Ru4CuPt3Al8 (I4/mmm)

Ru4CuPt3Al8 was built from RuPtAl2 (P4/mmm) by replacing 25% of the Pt by Ni in an ordered pattern, then replacing Ni by Cu.

VASP relaxed the cell in r2SCAN, with PBE PAW potentials (Al, Cu, Ru_pv, Pt), a 500 eV cutoff, Gaussian smearing of 0.1 eV. A copy was also relaxed with PBEsol (VASP) and the machine-learned potential PET-OMat-S.

Computing times, on virtual CPUs of a shared Intel Xeon server
Method | k-points | One run
r2SCAN (VASP) | 6×6×6 | 2.6 min on 12 CPUs
PBEsol (VASP) | 6×6×6 | 3.3 min on 2 CPUs
r2SCAN-L (VASP) | 6×6×6 | 3.7 min on 6 CPUs
PET-OMat-S | n/a | under 1 s on 1 CPU
One run is the wall time to compute the 16-atom cell from scratch, at fixed geometry with those k-points, plus any analysis of its bands, orbitals and charges, which differs between methods.

The density of states is a broadened average over interpolated bands, and can be 20% or more from the value at the Fermi level itself.

{"space_group": "I4/mmm (No. 139)", "abc_angstrom": [8.345, 8.345, 6.187], "angles": [90, 90, 90], "sites": [["Al", "16n", 0, 0.2483, 0.2484], ["Ru", "8h", 0.2487, 0.2487, 0], ["Cu", "2a", 0, 0, 0], ["Pt", "4c", 0, 0.5, 0], ["Pt", "2b", 0, 0, 0.5]]}

Formation energy (eV/atom): r2SCAN gives −0.906, PBEsol gives −0.822, PET-OMat-S gives −0.813
Volume per atom (Å³): r2SCAN gives 13.46, PBEsol gives 13.39, PET-OMat-S gives 13.78
Bulk modulus (GPa): PET-OMat-S gives 182
Density of states within 0.4 eV of E_F (states/eV per atom): r2SCAN gives 0.25, PBEsol gives 0.28

It has no band gap in r2SCAN.

At 0 K, PET-OMat-S finds no imaginary vibration at the zone centre.